Triclinic Sr2WCO6 from first principles

Sr2WCO6 was built from SrMoO3 (C2/m) by replacing 50% of the Mo by W in an ordered pattern, then replacing Mo by C.

How was it computed?
The geometry is from PBEsol (420 eV cutoff) under symmetry constraints. Values from the hybrid HSE06 and the machine-learned potential MACE-MPA-0 follow a separate relaxation.

Computing times, on virtual CPUs of a shared AMD EPYC server
Method | k-points | One run
PBEsol | 7×7×8 | 83 s on 1 CPU
r2SCAN | 7×7×8 | 66 s on 1 CPU
HSE06 | 7×7×8 | 70 s on 6 CPUs
HISS | 7×7×8 | 3.3 min on 6 CPUs
MACE-MPA-0 | n/a | under 1 s on 1 CPU
One run is the wall time to compute the 10-atom cell from scratch, at fixed geometry with those k-points, plus any analysis of its bands, orbitals and charges, which differs between methods.

A machine-learned potential finds that this structure, once disturbed, distorts and gains at least 502 meV per atom. The relaxed crystal lies within 0.1 Å of the higher symmetry I4/m. In a test of crystals so near a higher symmetry, about one in twenty had stopped over 1 meV per atom short of its minimum. Spin-orbit coupling is left out of the properties listed below, though the crystal holds W. The formation energy's elemental references include diamond-cubic C.

Where are the atoms?
data_Sr2WCO6
_symmetry_space_group_name_H-M 'P-1'
_symmetry_Int_Tables_number 2
_cell_length_a 5.472
_cell_length_b 5.472
_cell_length_c 5.54
_cell_angle_alpha 119.53
_cell_angle_beta 119.55
_cell_angle_gamma 90.01
loop_
_atom_site_label
_atom_site_fract_x
_atom_site_fract_y
_atom_site_fract_z
O1 0.7609 0.2571 0.0162
O2 0.201 0.7878 0.501
O3 0.2891 0.3013 0.5035
Sr1 0.2498 0.2497 0.0001
W1 0 0.5 0.5
C1 0.5 0 0.5

What is known of its stability?
At 0 K, PBEsol finds it unstable, with imaginary vibration at the zone centre (down to 574i cm⁻¹).

What does the calculation predict?
Band gap (eV): PBEsol gives 1.41, HSE06 gives 2.67
Formation energy (eV/atom): PBEsol gives −1.719, HSE06 gives −1.554
Volume per atom (Å³): PBEsol gives 11.89, HSE06 gives 12.00, MACE-MPA-0 gives 12.24
Bulk modulus (GPa): PBEsol gives 136, HSE06 gives 140

In PBEsol the gap is direct; the valence edge is mainly O p and C s; the conduction edge is mainly W d and C p.